Relaxed structures: SnZnTe2

The amount of Ag in SnZnTe2 was varied, by putting it in place of one Sn atom in cells of 32 and 16 atoms. In each cell the atoms and the lattice relaxed.

SnZnTe2 (Pm), relaxed in PBE (VASP):
{"group": "Pm", "cell": {"a": 4.707, "b": 4.398, "c": 6.622, "beta": 98.74}, "sites": [["Sn", "1a", 0.0556, 0, 0.9814], ["Te", "1a", 0.0826, 0, 0.4378], ["Te", "1b", 0.6021, 0.5, 0.9588], ["Zn", "1b", 0.3437, 0.5, 0.58]]}

Ag substituting for Sn in SnZnTe2 (Pm), 12.5% Ag, relaxed in PBE (VASP):
32
Lattice="8.5793 0 6.1803 -0.5442 8.7479 6.5881 -0.5442 -8.7479 6.5881" pbc="T T T"
Te 0.135 0 2.857
Zn 1.339 -2.186 3.673
Zn 1.339 2.186 3.673
Te 2.21 -2.161 6.147
Te 2.21 2.161 6.147
Sn 4.396 0 6.224
Sn -0.207 -4.358 6.415
Sn -0.207 4.358 6.415
Sn -0.303 0 6.479
Te 4.077 0 9.221
Te 4.132 -4.374 9.297
Te 4.132 4.374 9.297
Te -0.374 -4.38 9.403
Te -0.374 4.38 9.403
Te -0.437 0 9.452
Zn 5.261 -6.595 10.143
Zn 5.261 6.595 10.143
Zn 5.217 -2.142 10.18
Zn 5.217 2.142 10.18
Zn 0.746 -2.187 10.311
Zn 0.746 2.187 10.311
Te 6.194 -6.545 12.595
Te 6.126 -2.133 12.623
Te 6.126 2.133 12.623
Te 6.194 6.545 12.595
Te 1.679 -2.11 12.74
Te 1.679 2.11 12.74
Sn 3.737 -4.342 12.906
Sn 3.737 4.342 12.906
Ag 3.802 0 12.976
Sn -0.757 0 13.064
Te 3.576 0 15.843

Ag substituting for Sn in SnZnTe2 (Pm), 25% Ag, relaxed in PBE (VASP):
16
Lattice="3.9718 4.3206 6.5505 -3.9718 4.3206 -6.5505 -8.8563 0 0.3189" pbc="T T T"
Ag -7.887 4.321 -6.263
Te -3.913 4.321 -3.618
Te -8.351 4.321 -3.438
Zn -2.738 2.135 -2.756
Zn -2.738 6.506 -2.756
Zn -7.162 2.202 -2.551
Zn -7.162 6.44 -2.551
Te -1.891 2.115 -0.282
Te -1.891 6.526 -0.282
Te -6.169 2.061 -0.123
Te -6.169 6.581 -0.123
Sn -8.402 4.321 0.128
Sn -4.063 4.321 0.151
Te 0.134 4.321 2.787
Te -4.314 4.321 3.102
Sn -4.515 4.321 6.845
